Crystal record: CdAlTlTe4 (I-4)

This crystal was built from CdIn2Te4 (I-4) by replacing 50% of the In by Al in an ordered pattern, then replacing In by Tl.

Method
The geometry is from r2SCAN (VASP, 450 eV cutoff) under symmetry constraints. Single-point runs followed with the hybrid HSE06@PBE (GPAW). Values from PBE (GPAW) and the machine-learned potential SevenNet-l3i5 follow a separate relaxation.

Computing times, on virtual CPUs of a shared server
Method | k-points | One run
r2SCAN (VASP) | 5×5×5 | not given
r2SCAN (GPAW) | 5×5×5 | 3.9 min on 4 CPUs
PBE (GPAW) | 5×5×5 | 2.5 min on 2 CPUs
LAK (VASP) | 5×5×5 | not given
HSE06@PBE (GPAW) | 3×3×3 | 1.9 min on 2 CPUs
SevenNet-l3i5 | n/a | under 1 s on 1 CPU
One run is the wall time to compute the 7-atom cell from scratch, at fixed geometry with those k-points, plus any analysis of its bands, orbitals and charges, which differs between methods.

The HSE06@PBE k-mesh misses a band edge, which was reached by a step of 0.16 eV along the r2SCAN bands. Spin-orbit coupling is left out of the properties listed below, though the crystal holds Te and Tl.

Structure
{"space_group": "I-4 (No. 82)", "abc_angstrom": [6.224, 6.224, 12.59], "angles": [90, 90, 90], "sites": [["Cd", "2a", 0, 0, 0], ["Al", "2b", 0, 0, 0.5], ["Tl", "2d", 0.5, 0, 0.25], ["Te", "8g", 0.2053, 0.2639, 0.3715]]}

Al has 4 Te at 2.64 Å; Tl has 4 Te at 2.90 Å; Cd has 4 Te at 2.85 Å.

Properties
Band gap (eV): r2SCAN gives 0.71, HSE06@PBE gives 1.04, PBE gives 0.46
Formation energy (eV/atom): r2SCAN gives −0.426, PBE gives −0.335, SevenNet-l3i5 gives −0.349
Volume per atom (Å³): r2SCAN gives 34.84, PBE gives 35.37, SevenNet-l3i5 gives 35.71
Bulk modulus (GPa): SevenNet-l3i5 gives 23
Harmonic-mean electron mass (m_e): r2SCAN gives 0.366
Harmonic-mean hole mass (m_e): r2SCAN gives 0.25, PBE gives 0.18

In r2SCAN the gap is indirect; the valence edge is mainly Te p; the conduction edge is mainly Te p and Tl s.

Stability
At 0 K, SevenNet-l3i5 finds no imaginary vibration in a supercell of 56 atoms.